La4Ga3Si5 (Cm)

This crystal was derived from ScSi2 (Cmcm) by replacing 37.5% of the Si by Ga in an ordered pattern, then replacing Sc by La.

The geometry is from r2SCAN (500 eV cutoff) under symmetry constraints. Values from the hybrid HSE06 and PBEsol follow a separate relaxation.

Computing times, on virtual CPUs of a shared AMD EPYC server
Method | k-points | One run
r2SCAN | 6×6×4 | 2.1 min on 1 CPU
PBEsol | 6×6×4 | 84 s on 1 CPU
r2SCAN+SOC | 6×6×4 | 1.9 min on 4 CPUs
HSE06 | 6×6×4 | 1.9 min on 6 CPUs
One run is the wall time to compute the 12-atom cell from scratch, at fixed geometry with those k-points, plus any analysis of its bands, orbitals and charges, which differs between methods.

An atom moved by 1.2 Å as the cell relaxed, so its bonds may not be those that it was built with. The cell's proportions changed by 35% as it relaxed. HSE06 tends to make a metal's bands too wide and its moments too large, so a GGA is often nearer to measurement. The density of states is a broadened average over interpolated bands, and can be 20% or more from the value at the Fermi level itself.

Property | Method and value
Formation energy (eV/atom) | r2SCAN gives −0.766, HSE06 gives −0.768, PBEsol gives −0.743
Volume per atom (Å³) | r2SCAN gives 22.40, HSE06 gives 22.18, PBEsol gives 21.53
Bulk modulus (GPa) | PBEsol gives 81
Density of states within 0.4 eV of E_F (states/eV per atom) | r2SCAN gives 0.41, HSE06 gives 0.35, PBEsol gives 0.49
Shear modulus (GPa) | PBEsol gives 44

It has no band gap in r2SCAN. It has none in HSE06 either.

At 0 K, r2SCAN finds no imaginary vibration at the zone centre.

{"space_group": "Cm (No. 8)", "abc_angstrom": [9.04, 8.308, 8.464], "angles": [90, 122.22, 90], "sites": [["Ga", "2a", 0.3575, 0, 0.9188], ["Ga", "2a", 0.8573, 0, 0.9174], ["Si", "4b", 0.3994, 0.2497, 0.0866], ["Ga", "2a", 0.146, 0, 0.5811], ["Si", "2a", 0.649, 0, 0.5799], ["Si", "4b", 0.0971, 0.2524, 0.4156], ["La", "2a", 0.2523, 0, 0.2529], ["La", "2a", 0.7483, 0, 0.2527], ["La", "4b", 0.4983, 0.2496, 0.7464]]}